Relaxed structures: Sn2STe

Biaxial strain was applied to Sn2STe in the (010) plane. Positive strain is tensile. Indices refer to the conventional cell of the ordered crystal (Pm). The atoms and the rest of the lattice relaxed, so that the only stress is the imposed one.

Sn2STe (Pm), -1.5% biaxial strain in the (010) plane, relaxed in PBEsol (GPAW):
{"group": "Pm", "cell": {"a": 4.375, "b": 4.271, "c": 6.112, "beta": 95.74}, "sites": [["S", "1b", 0.5822, 0.5, 0.9583], ["Sn", "1a", 0.9794, 0, 0.987], ["Sn", "1b", 0.5109, 0.5, 0.5259], ["Te", "1a", 0.0115, 0, 0.4868]]}

Sn2STe (Pm), -0.75% biaxial strain in the (010) plane, relaxed in PBEsol (GPAW):
{"group": "Pm", "cell": {"a": 4.408, "b": 4.251, "c": 6.158, "beta": 95.74}, "sites": [["S", "1b", 0.5832, 0.5, 0.9567], ["Sn", "1a", 0.9777, 0, 0.9867], ["Sn", "1b", 0.5112, 0.5, 0.5277], ["Te", "1a", 0.0118, 0, 0.4869]]}

Sn2STe (Pm), +0.75% biaxial strain in the (010) plane, relaxed in PBEsol (GPAW):
{"group": "Pm", "cell": {"a": 4.474, "b": 4.212, "c": 6.251, "beta": 95.74}, "sites": [["S", "1b", 0.5854, 0.5, 0.9534], ["Sn", "1a", 0.9745, 0, 0.9859], ["Sn", "1b", 0.5116, 0.5, 0.5309], ["Te", "1a", 0.0125, 0, 0.4878]]}

Sn2STe (Pm), +1.5% biaxial strain in the (010) plane, relaxed in PBEsol (GPAW):
{"group": "Pm", "cell": {"a": 4.508, "b": 4.192, "c": 6.298, "beta": 95.74}, "sites": [["S", "1b", 0.5865, 0.5, 0.9518], ["Sn", "1a", 0.9731, 0, 0.9851], ["Sn", "1b", 0.5114, 0.5, 0.5324], ["Te", "1a", 0.0129, 0, 0.4887]]}

Sn2STe (Pm), +1.5% biaxial strain in the (010) plane, other dimensions held, relaxed in PBEsol (GPAW):
{"group": "Pm", "cell": {"a": 4.508, "b": 4.231, "c": 6.298, "beta": 95.74}, "sites": [["S", "1b", 0.588, 0.5, 0.9515], ["Sn", "1a", 0.9713, 0, 0.9849], ["Sn", "1b", 0.5115, 0.5, 0.5324], ["Te", "1a", 0.0132, 0, 0.4893]]}
